Monoclinic Ba4ZnBi5 from first principles

This crystal was derived from Ba2Zn3 (Immm) by replacing 83.3% of the Zn by Bi in an ordered pattern.

PBEsol: plane-wave DFT, gave the structure
HSE06: hybrid DFT, relaxed for itself
PET-MAD-S 1.6: machine-learned potential, relaxed for itself
r2SCAN: meta-GGA DFT, relaxed for itself

Computing times, on virtual CPUs of a shared AMD EPYC server
Method | k-points | One run
PBEsol | 5×5×4 | 77 s on 1 CPU
r2SCAN | 5×5×4 | 76 s on 1 CPU
HSE06 | 5×5×4 | 81 s on 8 CPUs
PET-MAD-S 1.6 | n/a | under 1 s on 1 CPU
One run is the wall time to compute the 10-atom cell from scratch, at fixed geometry with those k-points, plus any analysis of its bands, orbitals and charges, which differs between methods.

The cell's proportions changed by 31% as it relaxed. HSE06 tends to make a metal's bands too wide and its moments too large, so a GGA is often nearer to measurement. The density of states is a broadened average over interpolated bands, and can be 20% or more from the value at the Fermi level itself.

Property | Method and value
Formation energy (eV/atom) | PBEsol gives −0.728, HSE06 gives −0.818, PET-MAD-S 1.6 gives −0.883, r2SCAN gives −0.847
Volume per atom (Å³) | PBEsol gives 36.21, HSE06 gives 38.24, PET-MAD-S 1.6 gives 37.96, r2SCAN gives 38.43
Bulk modulus (GPa) | PBEsol gives 34, PET-MAD-S 1.6 gives 31, r2SCAN gives 29
Density of states within 0.4 eV of E_F (states/eV per atom) | PBEsol gives 0.46, HSE06 gives 0.29, r2SCAN gives 0.33
Shear modulus (GPa) | PBEsol gives 14, PET-MAD-S 1.6 gives 15, r2SCAN gives 16
Debye temperature from elasticity (K) | PBEsol gives 136, PET-MAD-S 1.6 gives 144, r2SCAN gives 145

It has no band gap in PBEsol. It has none in HSE06 either.

At 0 K, PET-MAD-S 1.6 finds it unstable, with imaginary vibration at the zone centre (down to 42i cm⁻¹).

Monoclinic, C2/m (No. 12), with a = 8.885 Å, b = 10.106 Å, c = 9.045 Å, β = 116.9°
Bi 2d (0, 1/2, 1/2), 4i (0.083, 0, 0.372), 4i (0.345, 0, 0.087)
Zn 2a (0, 0, 0)
Ba 8j (0.230, 0.2870, 0.257)